Computed properties of Zr6IrBiSb (P-6)

Zr6IrBiSb was derived from Zr6IrSb2 (P-62m) by replacing 50% of the Sb by Bi in an ordered pattern.

How was it computed?
The geometry is from r2SCAN (VASP, 450 eV cutoff) under symmetry constraints. Single-point runs followed with the hybrid HSE06 (VASP). Values from PBEsol (VASP) and the machine-learned potential PET-OMat-S follow a separate relaxation.

Computing times, on virtual CPUs of a shared Intel Xeon server
Method | k-points | One run
r2SCAN (VASP) | 5×5×10 | not given
r2SCAN (GPAW) | 5×5×10 | 7.1 min on 8 CPUs
PBEsol (VASP) | 5×5×10 | not given
SCAN (VASP) | 5×5×10 | not given
TM (VASP) | 5×5×10 | not given
HSE06 (VASP) | 6×6×10 | not given
PET-OMat-S | n/a | under 1 s on 1 CPU
One run is the wall time to compute the 9-atom cell from scratch, at fixed geometry with those k-points, plus any analysis of its bands, orbitals and charges, which differs between methods. HSE06 (VASP) takes its exact exchange from every second k-point along each axis.

HSE06 tends to make a metal's bands too wide and its moments too large, so a GGA is often nearer to measurement. The density of states is a broadened average over interpolated bands, and can be 20% or more from the value at the Fermi level itself. The k-mesh alone can make changes of about 3% in the density of states, so its trend here is hardly resolved.

Where are the atoms?
The crystal is hexagonal (P-6). Its primitive cell in POSCAR format:
Zr6IrBiSb
1.0
-3.9646 -6.8668 0
7.9291 0 0
0 0 3.6787
Zr Bi Sb Ir
6 1 1 1
Direct
0.008 0.6019 0
0.594 0.992 0
0.3981 0.406 0
0.0021 0.2483 0.5
0.2462 0.9979 0.5
0.7517 0.7538 0.5
0.6667 0.3333 0.5
0.3333 0.6667 0.5
0 0 0

What does the calculation predict?
Formation energy (eV/atom): r2SCAN gives −0.692, PBEsol gives −0.643, PET-OMat-S gives −0.575
Volume per atom (Å³): r2SCAN gives 22.26, PBEsol gives 21.59, PET-OMat-S gives 22.43
Bulk modulus (GPa): PET-OMat-S gives 109
Density of states within 0.4 eV of E_F (states/eV per atom): r2SCAN gives 0.75, HSE06 gives 0.54, PBEsol gives 0.82

It has no band gap in r2SCAN, and the states at the Fermi level are mainly Zr d. It has none in HSE06 either.

What is known of its stability?
At 0 K, PET-OMat-S finds no imaginary vibration in a supercell of 18 atoms.